Relaxed structures: MgZrSi2O7

One point defect at a time was put into MgZrSi2O7: O vacancy (site 2 of 4); H interstitial. The perfect cell has 33 atoms. Its lattice was held, and the atoms relaxed.

MgZrSi2O7 (C2), relaxed in r2SCAN (VASP):
{"group": "C2", "cell": {"a": 6.507, "b": 8.453, "c": 4.715, "beta": 103.24}, "sites": [["Mg", "2a", 0, 0.3081, 0], ["O", "2b", 0, 0.0067, 0.5], ["O", "4c", 0.105, 0.4979, 0.2806], ["O", "4c", 0.2286, 0.8417, 0.2144], ["O", "4c", 0.2392, 0.1579, 0.2108], ["Si", "4c", 0.2231, 0.0014, 0.4078], ["Zr", "2a", 0, 0.6874, 0]]}

MgZrSi2O7 (C2), relaxed in PBEsol (VASP):
{"group": "C2", "cell": {"a": 6.488, "b": 8.462, "c": 4.727, "beta": 103.09}, "sites": [["Mg", "2a", 0, 0.3077, 0], ["O", "2b", 0, 0.0077, 0.5], ["O", "4c", 0.1025, 0.4982, 0.2799], ["O", "4c", 0.2285, 0.8404, 0.2137], ["O", "4c", 0.2399, 0.1586, 0.2093], ["Si", "4c", 0.2249, 0.0013, 0.4072], ["Zr", "2a", 0, 0.6875, 0]]}

A neutral O vacancy (site 2 of 4) in MgZrSi2O7 (C2), 33-atom cell, relaxed in r2SCAN (VASP):
32
Lattice="5.4549 0 4.556 4.3053 4.2264 -4.6155 -4.3053 4.2264 4.6155" pbc="T T T"
Si 5.091 4.315 -2.727
O 3.734 3.601 -1.884
Si 2.155 4.08 -1.737
O 6.086 4.276 -1.348
O 1.985 5.485 -0.913
O 1.754 2.761 -0.79
Zr 3.488 1.727 -0.256
Zr 0.012 5.861 -0.012
Mg 3.212 6.917 0.002
O 4.694 2.898 0.922
O 1.22 7.187 0.945
O 4.579 5.575 0.957
O 0.379 4.227 1.28
O 7.023 4.222 1.299
Si 4.329 4.213 1.823
O 2.764 4.061 2.165
Si 1.241 4.184 2.655
O 5.083 4.243 3.261
O -1.453 4.286 3.283
O 1.049 5.551 3.534
O 4.189 7.17 3.49
O 4.079 1.387 3.579
O 0.922 2.906 3.615
Mg 2.306 6.898 4.519
Zr 2.177 1.576 4.584
Mg 5.333 2.582 4.652
O 3.429 2.934 5.548
O 3.557 5.606 5.506
O -0.69 4.417 5.793
Si 3.198 4.294 6.414
O 1.648 4.359 6.823
Si 0.09 4.331 7.24

A neutral O vacancy (site 2 of 4) in MgZrSi2O7 (C2), 33-atom cell, relaxed in PBEsol (VASP):
32
Lattice="5.4421 0 4.5745 4.2894 4.2309 -4.6273 -4.2894 4.2309 4.6273" pbc="T T T"
Si 5.065 4.327 -2.731
O 3.715 3.592 -1.868
Si 2.122 4.083 -1.73
O 6.081 4.288 -1.351
O 1.973 5.5 -0.903
O 1.743 2.749 -0.777
Zr 3.484 1.738 -0.264
Zr 0.015 5.869 -0.016
Mg 3.204 6.928 0.004
O 4.694 2.888 0.92
O 1.208 7.193 0.944
O 4.567 5.584 0.96
O 0.368 4.234 1.279
O 6.998 4.236 1.305
Si 4.334 4.211 1.829
O 2.762 4.037 2.177
Si 1.23 4.181 2.664
O 5.101 4.245 3.272
O -1.433 4.299 3.294
O 1.054 5.561 3.542
O 4.188 7.17 3.5
O 4.063 1.395 3.606
O 0.91 2.894 3.631
Mg 2.307 6.906 4.529
Zr 2.171 1.576 4.602
Mg 5.321 2.572 4.687
O 3.562 5.62 5.514
O 3.418 2.929 5.568
O -0.7 4.439 5.803
Si 3.204 4.304 6.432
O 1.646 4.387 6.84
Si 0.081 4.342 7.262

A neutral H interstitial in MgZrSi2O7 (C2), 33-atom cell, spin-polarized, relaxed in r2SCAN (VASP):
34
Lattice="5.4549 0 4.556 4.3053 4.2264 -4.6155 -4.3053 4.2264 4.6155" pbc="T T T"
Si 5.131 4.331 -2.686
O 3.701 4.603 -1.996
Si 2.125 4.336 -1.815
O 6.114 4.245 -1.39
O 1.788 2.978 -1.022
O 1.733 5.68 -0.947
Mg 3.399 6.842 -0.236
Zr 3.097 1.67 0.087
O 4.781 2.769 0.765
O 4.566 5.485 0.794
O 1.105 1.287 0.865
O 0.312 4.176 1.168
O 6.949 4.286 1.235
O 0.809 7.089 1.223
Si 4.338 4.098 1.618
O 2.739 3.727 1.705
Si 1.315 4.055 2.415
H 1.156 6.202 2.454
O 4.852 4.224 3.151
O 1.378 5.53 3.18
O -1.435 4.243 3.299
O 4.074 1.338 3.467
O 1.007 2.924 3.519
O 4.089 7.135 3.543
Mg 5.379 2.611 4.405
Zr 2.242 1.593 4.53
Zr 5.296 5.81 4.488
Mg 2.288 6.869 4.55
O 3.455 2.896 5.529
O 3.451 5.542 5.518
O -0.679 4.075 5.772
Si 3.197 4.232 6.458
O 1.643 4.192 6.883
Si 0.065 4.208 7.201

A neutral H interstitial in MgZrSi2O7 (C2), 33-atom cell, spin-polarized, relaxed in PBEsol (VASP):
34
Lattice="5.4421 0 4.5745 4.2894 4.2309 -4.6273 -4.2894 4.2309 4.6273" pbc="T T T"
Si 5.169 4.386 -2.697
O 3.723 4.787 -2.082
Si 2.159 4.377 -1.836
O 6.115 4.254 -1.381
O 2.002 2.976 -1.016
O 1.754 5.684 -0.906
Mg 3.429 6.77 -0.261
Zr 3.206 1.563 -0.08
O 1.246 1.247 0.792
O 4.633 2.814 0.806
O 4.635 5.52 0.819
O 0.326 4.164 1.177
O 6.953 4.252 1.236
O 0.786 7.053 1.367
Si 4.323 4.166 1.687
O 2.731 4.135 1.975
H 0.88 6.411 2.305
Si 1.219 4.177 2.534
O 5.011 4.158 3.171
O -1.43 4.163 3.258
O 0.969 5.612 3.34
O 4.129 1.282 3.483
O 1.021 2.912 3.54
O 4.001 7.062 3.525
Mg 5.433 2.582 4.442
Zr 2.27 1.586 4.537
Zr 5.267 5.774 4.483
Mg 2.2 6.849 4.567
O 3.53 2.836 5.504
O 3.375 5.491 5.496
O -0.696 4.075 5.761
Si 3.186 4.157 6.422
O 1.633 4.019 6.867
Si 0.049 4.143 7.216
